Relaxed structures: Hf3ZrPd2

Films of Hf3ZrPd2 with (110) faces were cut to different thicknesses. Each has the bulk's composition, and bare surfaces. The in-plane lattice was held at the bulk's, and all atoms relaxed.

Hf3ZrPd2 (P4mm), relaxed in PBEsol (GPAW):
{"group": "P4mm", "cell": {"a": 3.273, "c": 10.637}, "sites": [["Hf", "1a", 0, 0, 0.313], ["Hf", "1a", 0, 0, 0.9998], ["Hf", "1b", 0.5, 0.5, 0.4967], ["Pd", "1a", 0, 0, 0.6514], ["Pd", "1b", 0.5, 0.5, 0.1547], ["Zr", "1b", 0.5, 0.5, 0.8137]]}

The (110) surface of Hf3ZrPd2 (P4mm), 4.6 Å film, relaxed in r2SCAN (VASP):
12
Lattice="10.8417 0 0 0 4.6321 0 0 0 15.3141" pbc="T T F"
Pd 9.119 0 6.371
Zr 1.992 0 6.604
Hf 5.479 0 6.594
Pd 3.856 2.316 6.705
Hf 7.583 2.316 6.668
Hf 10.683 2.316 6.672
Pd 3.856 0 8.609
Hf 7.583 0 8.646
Hf 10.683 0 8.642
Zr 1.992 2.316 8.71
Hf 5.479 2.316 8.72
Pd 9.119 2.316 8.943

The (110) surface of Hf3ZrPd2 (P4mm), 4.6 Å film, relaxed in PBEsol (GPAW):
12
Lattice="10.6376 0 0 0 4.6281 0 0 0 15.3141" pbc="T T F"
Pd 8.968 0 6.333
Zr 1.963 0 6.585
Hf 5.37 0 6.598
Pd 3.727 2.314 6.685
Hf 7.454 2.314 6.675
Hf 10.501 2.314 6.683
Pd 3.727 0 8.629
Hf 7.454 0 8.639
Hf 10.501 0 8.632
Zr 1.963 2.314 8.729
Hf 5.37 2.314 8.717
Pd 8.968 2.314 8.981

The (110) surface of Hf3ZrPd2 (P4mm), 6.9 Å film, relaxed in r2SCAN (VASP):
18
Lattice="10.8417 0 0 0 4.6321 0 0 0 17.6282" pbc="T T F"
Hf 5.376 0 6.543
Hf 10.761 2.316 6.524
Zr 2.091 0 6.595
Pd 9.171 0 6.596
Pd 3.795 2.316 6.6
Hf 7.552 2.316 6.701
Pd 3.912 0 8.814
Hf 7.323 0 8.814
Hf 10.798 0 8.814
Zr 1.921 2.316 8.814
Hf 5.389 2.316 8.814
Pd 9.304 2.316 8.814
Hf 7.552 2.316 10.927
Zr 2.091 0 11.033
Pd 9.171 0 11.032
Pd 3.795 2.316 11.028
Hf 5.376 0 11.085
Hf 10.761 2.316 11.104

The (110) surface of Hf3ZrPd2 (P4mm), 6.9 Å film, relaxed in PBEsol (GPAW):
18
Lattice="10.6376 0 0 0 4.6281 0 0 0 17.6282" pbc="T T F"
Hf 5.27 0 6.547
Hf 10.589 2.314 6.527
Zr 2.047 0 6.573
Pd 9.012 0 6.59
Pd 3.69 2.314 6.59
Hf 7.407 2.314 6.69
Pd 3.784 0 8.814
Hf 7.2 0 8.814
Hf 10.622 0 8.814
Zr 1.905 2.314 8.814
Hf 5.286 2.314 8.814
Pd 9.124 2.314 8.814
Hf 7.407 2.314 10.939
Pd 9.012 0 11.039
Pd 3.69 2.314 11.038
Zr 2.047 0 11.055
Hf 5.27 0 11.081
Hf 10.589 2.314 11.101

The (110) surface of Hf3ZrPd2 (P4mm), 9.3 Å film, relaxed in r2SCAN (VASP):
24
Lattice="10.8417 0 0 0 4.6321 0 0 0 19.9424" pbc="T T F"
Zr 2.094 0 6.533
Hf 5.383 0 6.607
Pd 9.151 0 6.578
Pd 3.828 2.316 6.573
Hf 7.539 2.316 6.636
Hf 10.741 2.316 6.597
Pd 3.783 0 8.714
Hf 0.021 0 8.777
Hf 7.411 0 8.803
Zr 1.992 2.316 8.775
Hf 5.457 2.316 8.804
Pd 9.184 2.316 8.779
Hf 5.457 0 11.139
Hf 7.411 2.316 11.14
Zr 1.992 0 11.168
Pd 9.184 0 11.163
Hf 0.021 2.316 11.166
Pd 3.783 2.316 11.228
Hf 7.539 0 13.306
Hf 10.741 0 13.346
Hf 5.383 2.316 13.336
Pd 3.828 0 13.369
Zr 2.094 2.316 13.409
Pd 9.151 2.316 13.364

The (110) surface of Hf3ZrPd2 (P4mm), 9.3 Å film, relaxed in PBEsol (GPAW):
24
Lattice="10.6376 0 0 0 4.6281 0 0 0 19.9424" pbc="T T F"
Zr 2.056 0 6.53
Hf 5.271 0 6.611
Pd 8.991 0 6.551
Pd 3.717 2.314 6.572
Hf 7.402 2.314 6.63
Hf 10.559 2.314 6.597
Hf 0.031 0 8.768
Pd 3.681 0 8.774
Hf 7.287 0 8.792
Zr 1.964 2.314 8.776
Hf 5.358 2.314 8.8
Pd 9.014 2.314 8.835
Hf 5.358 0 11.142
Pd 9.014 0 11.107
Zr 1.964 0 11.167
Hf 0.031 2.314 11.175
Pd 3.681 2.314 11.168
Hf 7.287 2.314 11.15
Hf 7.402 0 13.312
Hf 10.559 0 13.345
Hf 5.271 2.314 13.331
Pd 3.717 0 13.37
Zr 2.056 2.314 13.412
Pd 8.991 2.314 13.391
